Crystal record: Sc3V3Cd2 (P-4m2)

Sc3V3Cd2 was modelled from Sc3Ta3Cd2 (P-4m2; itself made from Zr3Al by substitution) by replacing Ta by V.

VASP relaxed the cell in PBE, with PBE PAW potentials (Sc_sv, V_sv, Cd), a 500 eV cutoff, Gaussian smearing of 0.1 eV. A copy was also relaxed with the machine-learned potential PET-OMat-S.

Computing times, on virtual CPUs of a shared server
Method | k-points | One run
PBE (VASP) | 9×9×5 | 6.7 min on 16 CPUs
PET-OMat-S | n/a | under 1 s on 1 CPU
One run is the wall time to compute the 8-atom cell from scratch, at fixed geometry with those k-points, plus any analysis of its bands, orbitals and charges, which differs between methods.

The spins were started parallel, and another order may lie lower.

The crystal is tetragonal (P-4m2). Its primitive cell in POSCAR format:
Sc3V3Cd2
1.0
0 0 4.3353
-4.3353 0 0
0 -8.2463 0
Sc Cd V
3 2 3
Direct
0 0.5 0.23
0.5 0.5 0.5
0.5 0 0.77
0 0 0
0 0 0.5
0.5 0.5 0
0.5 0 0.2329
0 0.5 0.7671

Formation energy (eV/atom): PET-OMat-S gives 0.170
Volume per atom (Å³): PET-OMat-S gives 19.22
Bulk modulus (GPa): PET-OMat-S gives 62

At 0 K, PET-OMat-S finds it unstable, with imaginary vibration in a supercell of 32 atoms (down to 72i cm⁻¹). In PBE it is unstable against its elements.